Hexagonal TiAg2Ga from first principles

This crystal was built from TiPt2Ga (P63/mmc) by replacing Pt by Ag.

We optimised the atoms and lattice with plane-wave r2SCAN, keeping the symmetry. For comparison we relaxed it with the hybrid HSE06 and PBEsol.

Computing times, on virtual CPUs of a shared AMD EPYC server
Method | k-points | One run
r2SCAN | 11×11×5 | 58 s on 1 CPU
PBEsol | 11×11×5 | 37 s on 1 CPU
r2SCAN+SOC | 11×11×5 | 97 s on 2 CPUs
HSE06 | 9×9×4 | 93 s on 8 CPUs
PBEsol+DMFT (w2dynamics) | 10×10×6 | not given
One run is the wall time to compute the 8-atom cell from scratch, at fixed geometry with those k-points, plus any analysis of its bands, orbitals and charges, which differs between methods. DMFT's k-points and times are for primitive cells, which can have fewer atoms, and one run covers its bands and all the iterations of its loop.

A machine-learned potential finds that this structure, once disturbed, distorts and gains at least 92 meV per atom. HSE06 tends to make a metal's bands too wide and its moments too large, so a GGA is often nearer to measurement. The density of states is a broadened average over interpolated bands, and can be 20% or more from the value at the Fermi level itself.

The crystal is hexagonal (P63/mmc). Its primitive cell in POSCAR format:
TiAg2Ga
1.0
4.369 0 0
-2.1845 3.7836 0
0 0 8.355
Ti Ga Ag
2 2 4
Direct
0.3333 0.6667 0.25
0.6667 0.3333 0.75
0 0 0
0 0 0.5
0.3333 0.6667 0.5899
0.6667 0.3333 0.4101
0.6667 0.3333 0.0899
0.3333 0.6667 0.9101

At 0 K, PBEsol finds no imaginary vibration at the zone centre, though the machine-learned potential SevenNet-l3i5 finds it unstable, with imaginary vibration at the zone centre (down to 43i cm⁻¹). In r2SCAN it is unstable against its elements.

Property | Method and value
Formation energy (eV/atom) | r2SCAN gives 0.075, HSE06 gives 0.115, PBEsol gives 0.006
Volume per atom (Å³) | r2SCAN gives 17.26, HSE06 gives 17.33, PBEsol gives 16.89
Bulk modulus (GPa) | PBEsol gives 123
Density of states at E_F (states/eV per atom) | r2SCAN gives 0.64, HSE06 gives 0.44, PBEsol gives 0.64
Shear modulus (GPa) | PBEsol gives 41
Debye temperature from elasticity (K) | PBEsol gives 293

It has no band gap in r2SCAN, and the states at the Fermi level are mainly Ti d. It has none in HSE06 either. The machine-learned potential SevenNet-l3i5 disagrees on the shear modulus, giving 14 GPa. Dynamical mean-field theory (PBEsol+DMFT in w2dynamics; U = 3.7 eV and J = 0.57 eV on Ti d) describes the paramagnet at 600 K. Such results depend on U and J. The paramagnet is a Fermi liquid. It has a mass enhancement of 1.3 and no large unscreened d moment.